Relaxed structures: LaCu5

One point defect at a time was put into LaCu5: Cu vacancy (16-fold site); Cu vacancy (6-fold site); H interstitial. The perfect cell has 24 atoms. Its lattice was held, and the atoms relaxed.

A neutral Cu vacancy (16-fold site) in LaCu5 (F-43m), 24-atom cell, relaxed in r2SCAN:
{"group": "P-43m", "cell": {"a": 7.142}, "sites": [["Cu", "3c", 0, 0.5, 0.5], ["Cu", "4e", 0.3743, 0.3743, 0.6257], ["Cu", "12i", 0.1318, 0.1318, 0.6203], ["La", "4e", 0.2457, 0.2457, 0.2457]]}

A neutral Cu vacancy (16-fold site) in LaCu5 (F-43m), 24-atom cell, relaxed in PBEsol:
{"group": "P-43m", "cell": {"a": 7.081}, "sites": [["Cu", "3c", 0, 0.5, 0.5], ["Cu", "4e", 0.3744, 0.3744, 0.6256], ["Cu", "12i", 0.1311, 0.1311, 0.6205], ["La", "4e", 0.2457, 0.2457, 0.2457]]}

A neutral Cu vacancy (6-fold site) in LaCu5 (F-43m), 24-atom cell, relaxed in r2SCAN:
{"group": "R3m", "cell": {"a": 10.1, "c": 12.37}, "sites": [["Cu", "3a", 0, 0, 0.7378], ["Cu", "9b", 0.0065, 0.5032, 0.3747], ["Cu", "9b", 0.021, 0.5105, 0.759], ["Cu", "9b", 0.0801, 0.1602, 0.5506], ["Cu", "9b", 0.1658, 0.0829, 0.1933], ["Cu", "18c", 0.0048, 0.2593, 0.8743], ["La", "3a", 0, 0, 0.9859], ["La", "9b", 0.0252, 0.5126, 0.007]]}

A neutral Cu vacancy (6-fold site) in LaCu5 (F-43m), 24-atom cell, relaxed in PBEsol:
{"group": "R3m", "cell": {"a": 10.014, "c": 12.264}, "sites": [["Cu", "3a", 0, 0, 0.7399], ["Cu", "9b", 0.0063, 0.5031, 0.3748], ["Cu", "9b", 0.0185, 0.5093, 0.758], ["Cu", "9b", 0.0803, 0.1607, 0.5486], ["Cu", "9b", 0.166, 0.083, 0.1955], ["Cu", "18c", 0.004, 0.2575, 0.8743], ["La", "3a", 0, 0, 0.9884], ["La", "9b", 0.0227, 0.5113, 0.006]]}

A neutral H interstitial in LaCu5 (F-43m), 24-atom cell, relaxed in r2SCAN:
{"group": "Cmm2", "cell": {"a": 10.1, "b": 10.1, "c": 7.142}, "sites": [["Cu", "2a", 0, 0, 0.2612], ["Cu", "2b", 0, 0.5, 0.2235], ["Cu", "4c", 0.25, 0.25, 0.7498], ["Cu", "4d", 0.1242, 0, 0.6218], ["Cu", "4d", 0.1334, 0.5, 0.6291], ["Cu", "4e", 0, 0.13, 0.8763], ["Cu", "4e", 0, 0.3752, 0.8829], ["Cu", "8f", 0.1228, 0.2526, 0.1232], ["Cu", "8f", 0.2443, 0.1237, 0.3786], ["H", "2b", 0, 0.5, 0.4659], ["La", "4d", 0.2443, 0, 0.0001], ["La", "4e", 0, 0.2543, 0.5009]]}

A neutral H interstitial in LaCu5 (F-43m), 24-atom cell, relaxed in PBEsol:
{"group": "Cmm2", "cell": {"a": 10.014, "b": 10.014, "c": 7.081}, "sites": [["Cu", "2a", 0, 0, 0.2599], ["Cu", "2b", 0, 0.5, 0.2223], ["Cu", "4c", 0.25, 0.25, 0.7503], ["Cu", "4d", 0.1242, 0, 0.6225], ["Cu", "4d", 0.1329, 0.5, 0.6302], ["Cu", "4e", 0, 0.1294, 0.8762], ["Cu", "4e", 0, 0.3749, 0.8819], ["Cu", "8f", 0.1231, 0.2524, 0.1235], ["Cu", "8f", 0.2451, 0.1238, 0.3785], ["H", "2b", 0, 0.5, 0.4652], ["La", "4d", 0.2447, 0, 0.0005], ["La", "4e", 0, 0.2539, 0.5006]]}
